Relaxed structures: Au3CuSn4

Biaxial strain was applied to Au3CuSn4 in the (010) plane. Positive strain is tensile. Indices refer to the conventional cell of the ordered crystal (P2/m). On the hexagonal axes of the simpler crystal in which Cu and Au aren't told apart, (010) is of the type {11-20}. The atoms and the rest of the lattice relaxed, so that the only stress is the imposed one.

Au3CuSn4 (P2/m), -0.8% biaxial strain in the (010) plane, relaxed in r2SCAN (VASP):
{"group": "P2/m", "cell": {"a": 5.413, "b": 4.364, "c": 7.379, "beta": 90.35}, "sites": [["Au", "1a", 0, 0, 0], ["Au", "1f", 0, 0.5, 0.5], ["Au", "1h", 0.5, 0.5, 0.5], ["Cu", "1d", 0.5, 0, 0], ["Sn", "2m", 0.2533, 0, 0.6718], ["Sn", "2n", 0.2703, 0.5, 0.1522]]}

Au3CuSn4 (P2/m), -0.8% biaxial strain in the (010) plane, relaxed in PBE (GPAW):
{"group": "P2/m", "cell": {"a": 5.489, "b": 4.402, "c": 7.489, "beta": 90.37}, "sites": [["Au", "1a", 0, 0, 0], ["Au", "1f", 0, 0.5, 0.5], ["Au", "1h", 0.5, 0.5, 0.5], ["Cu", "1d", 0.5, 0, 0], ["Sn", "2m", 0.2534, 0, 0.6726], ["Sn", "2n", 0.2695, 0.5, 0.1533]]}

Au3CuSn4 (P2/m), -1.6% biaxial strain in the (010) plane, relaxed in r2SCAN (VASP):
{"group": "P2/m", "cell": {"a": 5.37, "b": 4.403, "c": 7.32, "beta": 90.35}, "sites": [["Au", "1a", 0, 0, 0], ["Au", "1f", 0, 0.5, 0.5], ["Au", "1h", 0.5, 0.5, 0.5], ["Cu", "1d", 0.5, 0, 0], ["Sn", "2m", 0.2533, 0, 0.6693], ["Sn", "2n", 0.2698, 0.5, 0.1498]]}

Au3CuSn4 (P2/m), -1.6% biaxial strain in the (010) plane, relaxed in PBE (GPAW):
{"group": "P2/m", "cell": {"a": 5.445, "b": 4.444, "c": 7.428, "beta": 90.37}, "sites": [["Au", "1a", 0, 0, 0], ["Au", "1f", 0, 0.5, 0.5], ["Au", "1h", 0.5, 0.5, 0.5], ["Cu", "1d", 0.5, 0, 0], ["Sn", "2m", 0.2535, 0, 0.67], ["Sn", "2n", 0.2691, 0.5, 0.1508]]}

Au3CuSn4 (P2/m), -2.4% biaxial strain in the (010) plane, relaxed in r2SCAN (VASP):
{"group": "P2/m", "cell": {"a": 5.326, "b": 4.448, "c": 7.26, "beta": 90.35}, "sites": [["Au", "1a", 0, 0, 0], ["Au", "1f", 0, 0.5, 0.5], ["Au", "1h", 0.5, 0.5, 0.5], ["Cu", "1d", 0.5, 0, 0], ["Sn", "2m", 0.253, 0, 0.6662], ["Sn", "2n", 0.2692, 0.5, 0.1472]]}

Au3CuSn4 (P2/m), -2.4% biaxial strain in the (010) plane, relaxed in PBE (GPAW):
{"group": "P2/m", "cell": {"a": 5.4, "b": 4.487, "c": 7.368, "beta": 90.37}, "sites": [["Au", "1a", 0, 0, 0], ["Au", "1f", 0, 0.5, 0.5], ["Au", "1h", 0.5, 0.5, 0.5], ["Cu", "1d", 0.5, 0, 0], ["Sn", "2m", 0.2535, 0, 0.6675], ["Sn", "2n", 0.2685, 0.5, 0.1485]]}

Au3CuSn4 (P2/m), -2.4% biaxial strain in the (010) plane, other dimensions held, relaxed in r2SCAN (VASP):
{"group": "P2/m", "cell": {"a": 5.326, "b": 4.324, "c": 7.26, "beta": 90.35}, "sites": [["Au", "1a", 0, 0, 0], ["Au", "1f", 0, 0.5, 0.5], ["Au", "1h", 0.5, 0.5, 0.5], ["Cu", "1d", 0.5, 0, 0], ["Sn", "2m", 0.2542, 0, 0.671], ["Sn", "2n", 0.2706, 0.5, 0.1511]]}

Au3CuSn4 (P2/m), -2.4% biaxial strain in the (010) plane, other dimensions held, relaxed in PBE (GPAW):
{"group": "P2/m", "cell": {"a": 5.4, "b": 4.356, "c": 7.368, "beta": 90.37}, "sites": [["Au", "1a", 0, 0, 0], ["Au", "1f", 0, 0.5, 0.5], ["Au", "1h", 0.5, 0.5, 0.5], ["Cu", "1d", 0.5, 0, 0], ["Sn", "2m", 0.254, 0, 0.672], ["Sn", "2n", 0.2699, 0.5, 0.1523]]}
